Au2PdSn (R3m)

This crystal was derived from Au2CuSn (R3m) by replacing Cu by Pd.

How was it computed?
Our DFT code relaxed the cell in r2SCAN, with our DFT code's soft PAW datasets, plane waves to 500 eV, Gaussian smearing of 0.1 eV. A copy was also relaxed with the hybrid HSE06 (our DFT code).

Computing times, on virtual CPUs of a shared AMD EPYC server
Method | k-points | One run
r2SCAN (our DFT code) | 11×11×11 | 90 s on 1 CPU
r2SCAN+D3(BJ)-ATM (our DFT code) | 11×11×11 | 2.1 min on 1 CPU
TM (VASP) | 11×11×11 | not given
HSE06 (our DFT code) | 9×9×9 | 68 s on 6 CPUs
HSE03 (our DFT code) | 9×9×9 | 69 s on 6 CPUs
PBEsol+DMFT (w2dynamics) | 12×12×12 | not given
One run is the wall time to compute the 4-atom cell from scratch, at fixed geometry with those k-points, plus any analysis of its bands, orbitals and charges, which differs between methods. DMFT's k-points and times are for primitive cells, which can have fewer atoms, and one run covers its bands and all the iterations of its loop.

A machine-learned potential finds that this structure, once disturbed, distorts and gains at least 48 meV per atom. The plasma energy is the unscreened one, from the bands' slopes on the Fermi surface, which was sampled on a fine grid of its own, and not on the k-mesh. It is not the plasmon's energy, which is shifted by transitions between bands. Among metals that have been measured, Drude fits to optical data mostly come within 10% of such values for simple and noble metals. They are up to about 40% lower for transition metals and their compounds, and lower still for strongly correlated ones. The mean over directions is a root mean square. Spin-orbit coupling can matter with Au: in tests on metals with 5d elements, it lowered the plasma energy by 5% typically and 17% at most. The product ρλ of resistivity and mean free path follows from the Fermi surface alone, which was sampled on a fine grid of its own, and not on the k-mesh. It assumes one mean free path λ for all electrons, and gives neither ρ nor λ by itself. The smaller it is, the less resistivity a thin film's or wire's surfaces add. As a guide to real films it is rough: among metals that have been measured, fits to resistivity against thickness match it for some, and are larger for most, at times tenfold. The mean over directions is a harmonic one. Spin-orbit coupling can matter with Au: in tests on W and Pt, it raised ρλ by 10 to 25%. HSE06 tends to make a metal's bands too wide and its moments too large, so a GGA is often nearer to measurement.

Where are the atoms?
The crystal is trigonal (R3m). Its primitive cell in JSON:
{"lattice_angstrom": [[2.2488, 1.2983, 4.5798], [-2.2488, 1.2983, 4.5798], [0.0, -2.5967, 4.5798]], "species": ["Pd", "Sn", "Au", "Au"], "fractional": [[0.4024, 0.4024, 0.4024], [0.2092, 0.2092, 0.2092], [0.0003, 0.0003, 0.0003], [0.7975, 0.7975, 0.7975]]}

What is known of its stability?
At 0 K, PBEsol in our DFT code finds almost no stiffness against one strain.

What does the calculation predict?
Property | r2SCAN | HSE06
Formation energy (eV/atom) | −0.088 | −0.143
Volume per atom (Å³) | 20.06 | 20.01
Drude plasma energy (mean over directions), in eV | 6.51 | n/a
Resistivity times mean free path, ρλ (mean over directions), in 10⁻¹⁶ Ω m² | 10.9 | n/a

It has no band gap in r2SCAN. It has none in HSE06 or HSE03 either. Dynamical mean-field theory (PBEsol+DMFT in w2dynamics; U = 5.1 eV and J = 0.7 eV on Pd d) describes the paramagnet at 600 K. Such results depend on U and J. The paramagnet is a Fermi liquid. It has a mass enhancement of 1.0 and no large unscreened d moment.